Relaxed structures: LuNbO4

In LuNbO4, one Lu atom in 4 was replaced by Ca, Sr or La. All runs used one cell of 24 atoms, in which the atoms and the lattice relaxed.

LuNbO4 (C2/c), relaxed in r2SCAN+D3(BJ):
{"group": "C2/c", "cell": {"a": 6.992, "b": 10.785, "c": 5.041, "beta": 132.15}, "sites": [["Lu", "4e", 0, 0.1283, 0.25], ["Nb", "4e", 0, 0.3903, 0.75], ["O", "8f", 0.1657, 0.2874, 0.6639], ["O", "8f", 0.2498, 0.4679, 0.208]]}

Ca substituting for Lu in LuNbO4 (C2/c), 1 in 4, spin-polarized, relaxed in r2SCAN:
24
Lattice="-0.1053 -5.4389 -3.7367 -0.1053 5.4389 -3.7367 7.1144 0 0.0033" pbc="T T T"
O 4.475 -0.359 -6.722
Nb 2.484 1.234 -6.538
O 0.492 -0.359 -6.354
O 5.803 3.14 -5.018
O 2.233 -2.317 -4.884
O 2.688 0.281 -4.924
Lu 4.317 -1.384 -4.67
Nb 0.757 -1.226 -4.668
Lu 0.756 4.055 -4.669
O 5.892 0.381 -4.504
O 2.839 3.122 -4.455
O 6.384 -2.299 -4.318
O 4.091 -3.143 -3.135
O 0.45 2.372 -3.124
O 0.904 -0.364 -2.989
Lu 6.146 -4.051 -2.8
Nb 6.146 1.228 -2.8
Ca 2.589 1.388 -2.801
O 4.274 -0.364 -2.613
O 1.086 -3.143 -2.468
O 4.728 2.372 -2.478
O 6.4 0.381 -1.095
Nb 4.421 -1.226 -0.935
O 2.49 0.281 -0.678

Ca substituting for Lu in LuNbO4 (C2/c), 1 in 4, spin-polarized, relaxed in PBEsol:
24
Lattice="-0.1187 -5.4105 -3.7509 -0.1187 5.4105 -3.7509 7.0084 0 0.0317" pbc="T T T"
O 4.338 -0.338 -6.698
Nb 2.42 1.17 -6.552
O 0.503 -0.338 -6.407
O 5.683 3.117 -5.022
O 2.165 -2.301 -4.909
O 2.596 0.273 -4.89
Lu 4.23 -1.389 -4.667
Nb 0.724 -1.171 -4.683
Lu 0.73 4.022 -4.686
O 5.829 0.36 -4.523
O 2.795 3.109 -4.444
O 6.285 -2.293 -4.3
O 0.421 2.357 -3.152
O 3.998 -3.125 -3.14
O 0.845 -0.348 -2.968
Lu 6.043 -4.021 -2.785
Nb 6.043 1.178 -2.785
Ca 2.539 1.393 -2.801
O 4.233 -0.348 -2.634
O 1.081 -3.125 -2.463
O 4.657 2.357 -2.45
O 6.257 0.36 -1.048
Nb 4.355 -1.171 -0.92
O 2.482 0.273 -0.713

Ca substituting for Lu in LuNbO4 (C2/c), 1 in 4, spin-polarized, relaxed in r2SCAN+D3(BJ):
24
Lattice="-0.1036 -5.4116 -3.7257 -0.1036 5.4116 -3.7257 7.0893 0 0.0007" pbc="T T T"
O 4.453 -0.351 -6.698
Nb 2.477 1.226 -6.52
O 0.502 -0.351 -6.341
O 5.786 3.115 -5
O 2.23 -2.316 -4.866
O 2.672 0.276 -4.903
Lu 4.302 -1.376 -4.657
Nb 0.757 -1.219 -4.656
Lu 0.756 4.035 -4.657
O 5.881 0.374 -4.497
O 2.828 3.096 -4.448
O 6.361 -2.296 -4.313
O 4.08 -3.119 -3.123
O 0.454 2.369 -3.107
O 0.896 -0.357 -2.978
Lu 6.125 -4.031 -2.794
Nb 6.125 1.222 -2.794
Ca 2.581 1.379 -2.794
O 4.266 -0.357 -2.61
O 1.082 -3.119 -2.465
O 4.707 2.369 -2.481
O 6.37 0.374 -1.091
Nb 4.404 -1.219 -0.932
O 2.49 0.276 -0.685

Sr substituting for Lu in LuNbO4 (C2/c), 1 in 4, spin-polarized, relaxed in r2SCAN:
24
Lattice="-0.0099 -5.4827 -3.6248 -0.0099 5.4827 -3.6248 7.4681 0 -0.1899" pbc="T T T"
O 5.015 -0.412 -6.767
Lu 6.517 1.359 -6.509
O 0.552 -0.412 -6.062
O 3.109 0.311 -5.015
O 6.324 3.12 -4.993
Lu 4.664 -1.353 -4.65
Nb 4.702 4.022 -4.661
O 2.545 -2.339 -4.642
O 3.032 3.144 -4.562
Nb 0.875 -1.461 -4.543
O 6.721 -2.362 -4.401
O 6.172 0.44 -4.45
O 4.478 -3.16 -3.114
O 1.055 -0.433 -3.015
Nb 6.527 1.417 -2.885
O 0.584 2.483 -2.925
Nb 2.793 -4.003 -2.79
Sr 2.793 1.352 -2.79
O 5.002 2.483 -2.655
O 4.531 -0.433 -2.565
O 1.109 -3.16 -2.465
O 6.883 0.44 -1.32
Lu 0.922 -1.353 -0.929
O 2.477 0.311 -0.565

Sr substituting for Lu in LuNbO4 (C2/c), 1 in 4, spin-polarized, relaxed in PBEsol:
24
Lattice="-0.1173 -5.4475 -3.7593 -0.1173 5.4475 -3.7593 7.1223 0 0.0254" pbc="T T T"
O 4.486 -0.374 -6.741
Nb 2.466 1.255 -6.569
O 0.445 -0.374 -6.397
O 5.781 3.145 -5.051
O 2.669 0.249 -4.993
O 2.211 -2.291 -4.824
Lu 4.331 -1.392 -4.686
Nb 0.719 -1.205 -4.692
Lu 0.717 4.055 -4.693
O 2.837 3.157 -4.555
O 5.886 0.381 -4.53
O 6.389 -2.302 -4.302
O 4.101 -3.167 -3.174
O 0.385 2.396 -3.17
O 0.823 -0.361 -2.994
Lu 6.144 -4.062 -2.797
Nb 6.144 1.191 -2.797
Sr 2.583 1.406 -2.81
O 4.343 -0.361 -2.626
O 4.781 2.396 -2.45
O 1.064 -3.167 -2.446
O 6.402 0.381 -1.065
Nb 4.447 -1.205 -0.928
O 2.497 0.249 -0.627

Sr substituting for Lu in LuNbO4 (C2/c), 1 in 4, spin-polarized, relaxed in r2SCAN+D3(BJ):
24
Lattice="-0.0048 -5.4548 -3.6039 -0.0048 5.4548 -3.6039 7.4653 0 -0.1993" pbc="T T T"
O 5.019 -0.404 -6.738
Lu 6.524 1.351 -6.481
O 0.563 -0.404 -6.025
O 3.112 0.305 -4.991
O 6.339 3.097 -4.957
O 2.563 -2.334 -4.607
Lu 4.668 -1.345 -4.631
O 3.024 3.12 -4.552
Nb 4.704 3.985 -4.641
Nb 0.883 -1.469 -4.519
O 6.714 -2.358 -4.401
O 6.174 0.435 -4.43
O 4.49 -3.135 -3.084
O 1.056 -0.427 -3.003
Nb 6.529 1.424 -2.877
O 0.603 2.476 -2.893
Nb 2.796 -3.969 -2.778
Sr 2.796 1.341 -2.778
O 4.989 2.476 -2.662
O 4.535 -0.427 -2.553
O 1.102 -3.135 -2.471
O 6.883 0.435 -1.324
Lu 0.924 -1.345 -0.924
O 2.48 0.305 -0.565

La substituting for Lu in LuNbO4 (C2/c), 1 in 4, relaxed in r2SCAN:
24
Lattice="-0.1145 -5.4971 -3.7789 -0.1145 5.4971 -3.7789 7.1422 0 0.02" pbc="T T T"
O 4.5 -0.396 -6.783
Nb 2.478 1.25 -6.606
O 0.456 -0.396 -6.428
O 5.802 3.188 -5.074
O 2.704 0.293 -4.985
O 2.221 -2.288 -4.923
Lu 4.355 -1.406 -4.714
Nb 0.71 -1.218 -4.736
Lu 0.715 4.092 -4.719
O 5.905 0.393 -4.544
O 2.849 3.209 -4.51
O 6.41 -2.309 -4.338
O 4.093 -3.21 -3.196
O 0.41 2.384 -3.175
O 0.858 -0.368 -3.018
Lu 6.164 -4.098 -2.817
Nb 6.164 1.19 -2.817
La 2.592 1.417 -2.827
O 4.327 -0.368 -2.635
O 1.092 -3.21 -2.457
O 4.775 2.384 -2.479
O 6.422 0.393 -1.089
Nb 4.475 -1.218 -0.918
O 2.48 0.293 -0.669

La substituting for Lu in LuNbO4 (C2/c), 1 in 4, relaxed in PBEsol:
24
Lattice="-0.1265 -5.4641 -3.7889 -0.1265 5.4641 -3.7889 7.0437 0 0.0457" pbc="T T T"
O 4.373 -0.376 -6.757
Nb 2.42 1.194 -6.613
O 0.467 -0.376 -6.47
O 5.693 3.168 -5.069
O 2.616 0.282 -4.951
O 2.169 -2.275 -4.938
Lu 4.276 -1.407 -4.708
Nb 0.689 -1.17 -4.746
Lu 0.691 4.057 -4.73
O 5.843 0.376 -4.557
O 2.798 3.189 -4.499
O 6.318 -2.297 -4.323
O 4.012 -3.189 -3.186
O 0.387 2.366 -3.197
O 0.812 -0.354 -2.998
Lu 6.068 -4.063 -2.802
Nb 6.068 1.145 -2.802
La 2.547 1.421 -2.825
O 4.281 -0.354 -2.651
O 1.081 -3.189 -2.463
O 4.706 2.366 -2.452
O 6.294 0.376 -1.046
Nb 4.404 -1.17 -0.903
O 2.477 0.282 -0.698

La substituting for Lu in LuNbO4 (C2/c), 1 in 4, relaxed in r2SCAN+D3(BJ):
24
Lattice="-0.1157 -5.471 -3.7724 -0.1157 5.471 -3.7724 7.1123 0 0.0231" pbc="T T T"
O 4.468 -0.387 -6.761
Nb 2.465 1.239 -6.593
O 0.461 -0.387 -6.425
O 5.776 3.167 -5.06
O 2.68 0.285 -4.968
O 2.21 -2.285 -4.906
Lu 4.333 -1.4 -4.702
Nb 0.706 -1.207 -4.729
Lu 0.712 4.071 -4.711
O 5.888 0.386 -4.539
O 2.835 3.186 -4.507
O 6.381 -2.304 -4.33
O 4.075 -3.19 -3.186
O 0.408 2.38 -3.165
O 0.845 -0.363 -3.007
Lu 6.136 -4.076 -2.809
Nb 6.136 1.18 -2.809
La 2.58 1.412 -2.821
O 4.316 -0.363 -2.634
O 1.086 -3.19 -2.455
O 4.753 2.38 -2.477
O 6.384 0.386 -1.079
Nb 4.455 -1.207 -0.912
O 2.48 0.285 -0.673
